Triclinic YInAl6O12 from first principles

YInAl6O12 was modelled from InAl3O6 (Cm; itself made from Al2O3 by substitution) by replacing 50% of the In by Y in an ordered pattern.

Method
We optimised the atoms and lattice with plane-wave PBE in our DFT code. We then ran the hybrid HSE06@PBE (GPAW) on the result. For comparison we relaxed it with the machine-learned potential MACE-MPA-0.

Computing times, on virtual CPUs of a shared Intel Xeon (Granite Rapids) server
Method | k-points | One run
PBE (our DFT code) | 4×4×4 | 3.5 min on 1 CPU
r2SCAN (our DFT code) | 4×4×4 | 83 s on 1 CPU
HSE06@PBE (GPAW) | 2×2×2 | not given
MACE-MPA-0 | n/a | 1.1 s on 1 CPU
One run is the wall time to compute the 20-atom cell from scratch, at fixed geometry with those k-points, plus any analysis of its bands, orbitals and charges, which differs between methods.

Structure
The crystal is triclinic (P1). Its primitive cell in fractional coordinates:
a, b, c = 6.182, 6.414, 6.665 Å; α, β, γ = 107.26°, 117.6°, 76.06°
O 0.9639 0.3231 0.0791
O 0.4539 0.3233 0.0793
O 0.0206 0.6992 0.8857
O 0.5158 0.7032 0.8882
O 0.8842 0.9391 0.2364
O 0.3819 0.9528 0.2426
O 0.1113 0.0185 0.7308
O 0.6166 0.0175 0.7424
O 0.8031 0.6744 0.4487
O 0.3077 0.6709 0.4466
O 0.217 0.3658 0.6047
O 0.7055 0.3655 0.6059
Al 0.3532 0.172 0.7923
Al 0.8536 0.1711 0.7924
Al 0.646 0.8009 0.197
Al 0.1496 0.7975 0.1942
Al 0.172 0.6984 0.6915
Al 0.6717 0.6983 0.6936
Y 0.8367 0.2996 0.3229
In 0.3357 0.3087 0.3256

Stability
At 0 K, MACE-MPA-0 finds no imaginary vibration at the zone centre.

Properties
Property | Method and value
Band gap (eV) | PBE gives 3.44, HSE06@PBE gives 5.18
Formation energy (eV/atom) | PBE gives −2.787, MACE-MPA-0 gives −2.966
Volume per atom (Å³) | PBE gives 11.10, MACE-MPA-0 gives 11.11
Bulk modulus (GPa) | MACE-MPA-0 gives 156

In PBE the gap is indirect; the valence edge is mainly O p; the conduction edge is mainly O s and Al s.